Relaxed structures: GeSi5N8

One point defect at a time was put into GeSi5N8: Si-on-N antisite (next to 3 Si); Ge-on-Si antisite (site 1 of 2); Si vacancy (site 2 of 2). The perfect cell has 28 atoms. Its lattice was held, and the atoms relaxed.

A neutral Si-on-N antisite (next to 3 Si) in GeSi5N8 (I-4), 28-atom cell, relaxed in PBE (VASP):
28
Lattice="6.536 0 0 0 6.536 0 0 0 6.5845" pbc="T T T"
N 1.374 2.954 0.653
Si 2.447 1.579 0.756
N 5.198 3.44 0.773
N 1.581 0.077 0.96
Si 4.209 4.845 1.077
N 5.142 6.308 1.125
Si 0.064 3.256 1.726
N 3.479 1.735 2.083
Si 4.914 0.867 2.391
N 3.077 4.67 2.383
Si 1.676 5.692 2.475
N 6.249 1.891 2.694
N 0.232 4.7 2.691
Ge 3.216 3.044 3.395
N 1.768 0.277 3.814
N 4.817 6.454 3.811
Si 0.66 1.569 4.083
Si 5.76 5.024 4.091
N 1.586 2.958 4.293
Si 3.337 0.367 4.663
N 4.556 3.832 4.684
N 6.248 1.494 5.536
N 0.192 5.056 5.509
Si 1.44 3.864 5.732
Si 3.358 4.925 5.656
N 3.472 1.57 5.943
Si 4.912 2.538 5.903
Ge 0.005 6.516 6.579

A neutral Ge-on-Si antisite (site 1 of 2) in GeSi5N8 (I-4), 28-atom cell, relaxed in PBE (VASP):
{"group": "P-4", "cell": {"a": 6.536, "c": 6.585}, "sites": [["Ge", "1c", 0.5, 0.5, 0], ["Ge", "2g", 0, 0.5, 0.2467], ["N", "4h", 0.0347, 0.2181, 0.6517], ["N", "4h", 0.0362, 0.2703, 0.0874], ["N", "4h", 0.2285, 0.5338, 0.4087], ["N", "4h", 0.2678, 0.5339, 0.8382], ["Si", "1b", 0, 0, 0.5], ["Si", "4h", 0.1157, 0.7515, 0.8709], ["Si", "4h", 0.2486, 0.3783, 0.6226]]}
